Relaxed structures: Ta4SnC2As

Films of Ta4SnC2As with (11-20) faces were cut to different thicknesses. Each has the bulk's composition, and bare surfaces. Indices refer to the conventional cell of the ordered crystal (P-6m2). The in-plane lattice was held at the bulk's, and all atoms relaxed.

The (11-20) surface of Ta4SnC2As (P-6m2), 4.9 Å film, relaxed in r2SCAN:
24
Lattice="12.7115 0 0 0 5.7138 0 0 0 16.2527" pbc="T T F"
As 6.356 1.129 6.014
Sn 0 2.498 6.553
Ta 4.52 2.95 6.572
Ta 8.191 2.95 6.572
C 3.481 4.769 6.583
C 9.231 4.769 6.583
Ta 2.457 0.847 6.747
Ta 10.255 0.847 6.747
Ta 4.79 0.121 8.126
Ta 7.921 0.121 8.126
C 3.548 2.014 8.126
C 9.164 2.014 8.126
As 6.356 3.77 8.126
Ta 2.262 3.86 8.126
Ta 10.449 3.86 8.126
Sn 0 5.576 8.126
Ta 2.457 0.847 9.506
Ta 10.255 0.847 9.506
Sn 0 2.498 9.699
Ta 4.52 2.95 9.681
Ta 8.191 2.95 9.681
C 3.481 4.769 9.669
C 9.231 4.769 9.669
As 6.356 1.129 10.238

The (11-20) surface of Ta4SnC2As (P-6m2), 4.9 Å film, relaxed in PBEsol:
24
Lattice="12.765 0 0 0 5.6476 0 0 0 16.2527" pbc="T T F"
As 6.382 1.107 6.086
Sn 0 2.515 6.572
Ta 4.547 2.928 6.585
Ta 8.218 2.928 6.585
C 3.495 4.728 6.592
C 9.27 4.728 6.592
Ta 2.426 0.843 6.778
Ta 10.339 0.843 6.778
Ta 4.803 0.105 8.126
Ta 7.962 0.105 8.126
C 3.574 1.962 8.126
C 9.191 1.962 8.126
As 6.382 3.704 8.126
Ta 2.286 3.785 8.126
Ta 10.479 3.785 8.126
Sn 0 5.479 8.126
Ta 2.426 0.843 9.475
Ta 10.339 0.843 9.475
Sn 0 2.515 9.681
Ta 4.547 2.928 9.667
Ta 8.218 2.928 9.667
C 3.495 4.728 9.661
C 9.27 4.728 9.661
As 6.382 1.107 10.166

The (11-20) surface of Ta4SnC2As (P-6m2), 6.5 Å film, relaxed in r2SCAN:
32
Lattice="12.7115 0 0 0 5.7138 0 0 0 17.879" pbc="T T F"
As 6.356 1.134 6.072
Sn 0 2.561 6.267
Ta 2.379 0.889 6.634
Ta 10.333 0.889 6.634
C 3.374 4.756 6.583
C 9.338 4.756 6.583
Ta 4.435 2.899 6.657
Ta 8.277 2.899 6.657
Sn 0 0 7.926
Ta 4.604 0.044 8.112
Ta 8.108 0.044 8.112
Ta 2.197 3.817 8.132
As 6.356 3.832 8.075
Ta 10.514 3.817 8.132
C 3.364 1.926 8.211
C 9.348 1.926 8.211
Ta 2.197 0.96 9.747
Ta 10.514 0.96 9.747
C 3.364 4.782 9.668
C 9.348 4.782 9.668
As 6.356 0.975 9.804
Ta 4.604 2.901 9.767
Ta 8.108 2.901 9.767
Sn 0 2.857 9.953
Ta 4.435 0.043 11.222
Ta 8.277 0.043 11.222
Ta 2.379 3.746 11.245
Ta 10.333 3.746 11.245
C 3.374 1.899 11.296
C 9.338 1.899 11.296
Sn 0 5.418 11.612
As 6.356 3.991 11.807

The (11-20) surface of Ta4SnC2As (P-6m2), 6.5 Å film, relaxed in PBEsol:
32
Lattice="12.765 0 0 0 5.6476 0 0 0 17.879" pbc="T T F"
As 6.382 1.107 6.143
Sn 0 2.585 6.345
C 3.386 4.703 6.591
C 9.379 4.703 6.591
Ta 2.365 0.878 6.668
Ta 10.4 0.878 6.668
Ta 4.458 2.867 6.668
Ta 8.307 2.867 6.668
Sn 0 5.627 7.949
Ta 4.623 0.04 8.116
Ta 8.142 0.04 8.116
Ta 2.219 3.771 8.143
As 6.382 3.774 8.076
Ta 10.546 3.771 8.143
C 3.391 1.902 8.21
C 9.374 1.902 8.21
Ta 2.219 0.947 9.736
Ta 10.546 0.947 9.736
C 3.391 4.726 9.669
C 9.374 4.726 9.669
As 6.382 0.95 9.803
Ta 4.623 2.864 9.763
Ta 8.142 2.864 9.763
Sn 0 2.803 9.93
Ta 4.458 0.044 11.211
Ta 8.307 0.044 11.211
Ta 2.365 3.702 11.211
Ta 10.4 3.702 11.211
C 3.386 1.879 11.288
C 9.379 1.879 11.288
Sn 0 5.409 11.534
As 6.382 3.931 11.736

The (11-20) surface of Ta4SnC2As (P-6m2), 8.1 Å film, relaxed in r2SCAN:
40
Lattice="12.7115 0 0 0 5.7138 0 0 0 19.5053" pbc="T T F"
As 6.356 1.113 6.072
Sn 0 2.569 6.3
Ta 2.377 0.873 6.627
Ta 10.335 0.873 6.627
Ta 4.422 2.9 6.622
Ta 8.289 2.9 6.622
C 3.359 4.752 6.554
C 9.352 4.752 6.554
As 6.356 3.824 8.023
Sn 0 5.686 7.969
Ta 4.606 0.035 8.087
Ta 8.106 0.035 8.087
C 3.392 1.937 8.181
C 9.32 1.937 8.181
Ta 2.216 3.824 8.167
Ta 10.495 3.824 8.167
Ta 2.333 0.966 9.753
As 6.356 1.005 9.753
Ta 10.379 0.966 9.753
Sn 0 2.746 9.753
Ta 4.56 2.909 9.753
Ta 8.151 2.909 9.753
C 3.399 4.792 9.753
C 9.312 4.792 9.753
C 3.392 1.937 11.324
C 9.32 1.937 11.324
Ta 2.216 3.824 11.338
Ta 10.495 3.824 11.338
Ta 4.606 0.035 11.418
Ta 8.106 0.035 11.418
As 6.356 3.824 11.482
Sn 0 5.686 11.536
Ta 2.377 0.873 12.878
Ta 10.335 0.873 12.878
Ta 4.422 2.9 12.883
Ta 8.289 2.9 12.883
C 3.359 4.752 12.951
C 9.352 4.752 12.951
Sn 0 2.569 13.206
As 6.356 1.113 13.433

The (11-20) surface of Ta4SnC2As (P-6m2), 8.1 Å film, relaxed in PBEsol:
40
Lattice="12.765 0 0 0 5.6476 0 0 0 19.5053" pbc="T T F"
As 6.382 1.092 6.156
Sn 0 2.6 6.377
Ta 4.437 2.87 6.639
Ta 8.328 2.87 6.639
C 3.369 4.708 6.579
C 9.396 4.708 6.579
Ta 2.362 0.871 6.67
Ta 10.403 0.871 6.67
As 6.382 3.76 8.029
Sn 0 5.595 7.987
Ta 4.63 0.029 8.098
Ta 8.135 0.029 8.098
C 3.414 1.905 8.192
C 9.351 1.905 8.192
Ta 2.24 3.778 8.185
Ta 10.525 3.778 8.185
Ta 2.336 0.949 9.753
Ta 10.429 0.949 9.753
As 6.382 0.981 9.753
Sn 0 2.714 9.753
Ta 4.584 2.865 9.753
Ta 8.181 2.865 9.753
C 3.428 4.74 9.753
C 9.337 4.74 9.753
C 3.414 1.905 11.313
C 9.351 1.905 11.313
Ta 2.24 3.778 11.32
Ta 10.525 3.778 11.32
Ta 4.63 0.029 11.408
Ta 8.135 0.029 11.408
As 6.382 3.76 11.476
Sn 0 5.595 11.518
Ta 2.362 0.871 12.835
Ta 10.403 0.871 12.835
Ta 4.437 2.87 12.866
Ta 8.328 2.87 12.866
C 3.369 4.708 12.926
C 9.396 4.708 12.926
Sn 0 2.6 13.128
As 6.382 1.092 13.349
